Relaxed structures: Ba2Mg2Sb2O

One point defect at a time was put into Ba2Mg2Sb2O: O vacancy; Mg vacancy; Sb vacancy. The perfect cell has 42 atoms. Its lattice was held, and the atoms relaxed.

A neutral O vacancy in Ba2Mg2Sb2O (P63/mmc), 42-atom cell, relaxed in r2SCAN (VASP):
{"group": "P-62m", "cell": {"a": 8.296, "c": 20.208}, "sites": [["Ba", "3f", 0, 0.642, 0], ["Ba", "3g", 0, 0.6669, 0.5], ["Ba", "6i", 0, 0.668, 0.2492], ["Mg", "2e", 0, 0, 0.0882], ["Mg", "4h", "1/3", "2/3", 0.0986], ["Mg", "6i", 0, 0.3338, 0.4028], ["O", "2c", "1/3", "2/3", 0], ["O", "3g", 0, 0.3339, 0.5], ["Sb", "2e", 0, 0, 0.3618], ["Sb", "4h", "1/3", "2/3", 0.3612], ["Sb", "6i", 0, 0.3305, 0.1364]]}

A neutral O vacancy in Ba2Mg2Sb2O (P63/mmc), 42-atom cell, relaxed in PBEsol (VASP):
{"group": "P-62m", "cell": {"a": 8.223, "c": 19.924}, "sites": [["Ba", "3f", 0, 0.3622, 0], ["Ba", "3g", 0, 0.3329, 0.5], ["Ba", "6i", 0, 0.332, 0.2488], ["Mg", "2e", 0, 0, 0.086], ["Mg", "4h", "1/3", "2/3", 0.1006], ["Mg", "6i", 0, 0.6661, 0.4011], ["O", "2c", "1/3", "2/3", 0], ["O", "3g", 0, 0.6657, 0.5], ["Sb", "2e", 0, 0, 0.36], ["Sb", "4h", "1/3", "2/3", 0.359], ["Sb", "6i", 0, 0.6712, 0.1375]]}

A neutral Mg vacancy in Ba2Mg2Sb2O (P63/mmc), 42-atom cell, spin-polarized, relaxed in r2SCAN (VASP):
{"group": "P31m", "cell": {"a": 8.296, "c": 20.208}, "sites": [["Ba", "3c", 0, 0.6659, 0.5006], ["Ba", "3c", 0, 0.6668, 0.7499], ["Ba", "3c", 0, 0.671, 0.999], ["Ba", "3c", 0, 0.6996, 0.2443], ["Mg", "1a", 0, 0, 0.3602], ["Mg", "2b", "1/3", "2/3", 0.1534], ["Mg", "2b", "1/3", "2/3", 0.3435], ["Mg", "3c", 0, 0.3334, 0.6532], ["Mg", "3c", 0, 0.3343, 0.8467], ["O", "1a", 0, 0, 0.2654], ["O", "2b", "1/3", "2/3", 0.2484], ["O", "3c", 0, 0.3334, 0.75], ["Sb", "1a", 0, 0, 0.6126], ["Sb", "1a", 0, 0, 0.8865], ["Sb", "2b", "1/3", "2/3", 0.613], ["Sb", "2b", "1/3", "2/3", 0.8875], ["Sb", "3c", 0, 0.3381, 0.3917], ["Sb", "3c", 0, 0.3384, 0.1086]]}

A neutral Mg vacancy in Ba2Mg2Sb2O (P63/mmc), 42-atom cell, spin-polarized, relaxed in PBEsol (VASP):
{"group": "P31m", "cell": {"a": 8.223, "c": 19.924}, "sites": [["Ba", "3c", 0, 0.301, 0.2426], ["Ba", "3c", 0, 0.3305, 0.0004], ["Ba", "3c", 0, 0.3333, 0.7507], ["Ba", "3c", 0, 0.3336, 0.5004], ["Mg", "1a", 0, 0, 0.3606], ["Mg", "2b", "1/3", "2/3", 0.1502], ["Mg", "2b", "1/3", "2/3", 0.3438], ["Mg", "3c", 0, 0.666, 0.8492], ["Mg", "3c", 0, 0.6666, 0.6521], ["O", "1a", 0, 0, 0.264], ["O", "2b", "1/3", "2/3", 0.2472], ["O", "3c", 0, 0.6667, 0.7505], ["Sb", "1a", 0, 0, 0.6108], ["Sb", "1a", 0, 0, 0.8889], ["Sb", "2b", "1/3", "2/3", 0.6112], ["Sb", "2b", "1/3", "2/3", 0.8898], ["Sb", "3c", 0, 0.6617, 0.3934], ["Sb", "3c", 0, 0.6677, 0.1075]]}

A neutral Sb vacancy in Ba2Mg2Sb2O (P63/mmc), 42-atom cell, spin-polarized, relaxed in r2SCAN (VASP):
{"group": "P31m", "cell": {"a": 8.296, "c": 20.208}, "sites": [["Ba", "3c", 0, 0.6522, 0.7488], ["Ba", "3c", 0, 0.6591, 0.5014], ["Ba", "3c", 0, 0.6644, 0.9995], ["Ba", "3c", 0, 0.6668, 0.2511], ["Mg", "1a", 0, 0, 0.1539], ["Mg", "1a", 0, 0, 0.3485], ["Mg", "2b", "1/3", "2/3", 0.1541], ["Mg", "2b", "1/3", "2/3", 0.3487], ["Mg", "3c", 0, 0.3136, 0.6501], ["Mg", "3c", 0, 0.3235, 0.8451], ["O", "1a", 0, 0, 0.2513], ["O", "2b", "1/3", "2/3", 0.2515], ["O", "3c", 0, 0.3169, 0.7475], ["Sb", "1a", 0, 0, 0.892], ["Sb", "2b", "1/3", "2/3", 0.6143], ["Sb", "2b", "1/3", "2/3", 0.8844], ["Sb", "3c", 0, 0.3322, 0.3902], ["Sb", "3c", 0, 0.3332, 0.1125]]}

A neutral Sb vacancy in Ba2Mg2Sb2O (P63/mmc), 42-atom cell, spin-polarized, relaxed in PBEsol (VASP):
{"group": "P31m", "cell": {"a": 8.223, "c": 19.924}, "sites": [["Ba", "3c", 0, 0.3332, 0.2511], ["Ba", "3c", 0, 0.3366, 0.9994], ["Ba", "3c", 0, 0.3422, 0.5013], ["Ba", "3c", 0, 0.3513, 0.7485], ["Mg", "1a", 0, 0, 0.152], ["Mg", "1a", 0, 0, 0.3501], ["Mg", "2b", "1/3", "2/3", 0.1526], ["Mg", "2b", "1/3", "2/3", 0.3506], ["Mg", "3c", 0, 0.6786, 0.8463], ["Mg", "3c", 0, 0.6935, 0.6478], ["O", "1a", 0, 0, 0.2512], ["O", "2b", "1/3", "2/3", 0.2517], ["O", "3c", 0, 0.6864, 0.747], ["Sb", "1a", 0, 0, 0.8958], ["Sb", "2b", "1/3", "2/3", 0.6135], ["Sb", "2b", "1/3", "2/3", 0.8853], ["Sb", "3c", 0, 0.6668, 0.1108], ["Sb", "3c", 0, 0.6682, 0.3924]]}
